Relaxed structures: MgSe

In MgSe, every Se atom was replaced by O or S. Each began in the structure of MgSe, and the atoms and the lattice relaxed within its symmetry.

MgSe (P63/mmc), relaxed in vdW-DF-C09 (SIESTA):
{"group": "P6_3/mmc", "cell": {"a": 3.855, "c": 6.442}, "sites": [["Mg", "2a", 0, 0, 0], ["Se", "2c", "1/3", "2/3", 0.25]]}

MgO (P63/mmc), relaxed in vdW-DF-C09 (SIESTA):
{"group": "P6_3/mmc", "cell": {"a": 2.946, "c": 5.151}, "sites": [["Mg", "2a", 0, 0, 0], ["O", "2c", "1/3", "2/3", 0.25]]}

MgS (P63/mmc), relaxed in vdW-DF-C09 (SIESTA):
{"group": "P6_3/mmc", "cell": {"a": 3.647, "c": 6.18}, "sites": [["Mg", "2a", 0, 0, 0], ["S", "2c", "1/3", "2/3", 0.25]]}

MgS (P63/mmc), held on the lattice of MgSe, relaxed in r2SCAN (VASP):
{"group": "P6_3/mmc", "cell": {"a": 3.841, "c": 6.404}, "sites": [["Mg", "2a", 0, 0, 0], ["S", "2c", "1/3", "2/3", 0.25]]}

MgS (P63/mmc), held on the lattice of MgSe, relaxed in vdW-DF-C09 (SIESTA):
{"group": "P6_3/mmc", "cell": {"a": 3.855, "c": 6.442}, "sites": [["Mg", "2a", 0, 0, 0], ["S", "2c", "1/3", "2/3", 0.25]]}
